Relaxed structures: CaH12O6Br2

In CaH12O6Br2, every Br atom was replaced by Cl or I. Each began in the structure of CaH12O6Br2, and the atoms and the lattice relaxed within its symmetry.

CaH12O6Br2 (P321), relaxed in PBEsol (Quantum ESPRESSO):
{"group": "P321", "cell": {"a": 8.011, "c": 3.943}, "sites": [["Br", "2d", "1/3", "2/3", 0.4238], ["Ca", "1a", 0, 0, 0], ["H", "6g", 0.0992, 0.4267, 0.102], ["H", "6g", 0.1128, 0.7746, 0.5257], ["O", "3e", 0, 0.302, 0], ["O", "3f", 0, 0.7947, 0.5]]}

CaH12O6I2 (P321), held on the lattice of CaH12O6Br2, relaxed in PBEsol (Quantum ESPRESSO):
{"group": "P321", "cell": {"a": 8.011, "c": 3.942}, "sites": [["Ca", "1a", 0, 0, 0], ["H", "6g", 0.0953, 0.4198, 0.112], ["H", "6g", 0.1115, 0.7828, 0.5369], ["I", "2d", "1/3", "2/3", 0.4763], ["O", "3e", 0, 0.2968, 0], ["O", "3f", 0, 0.8039, 0.5]]}
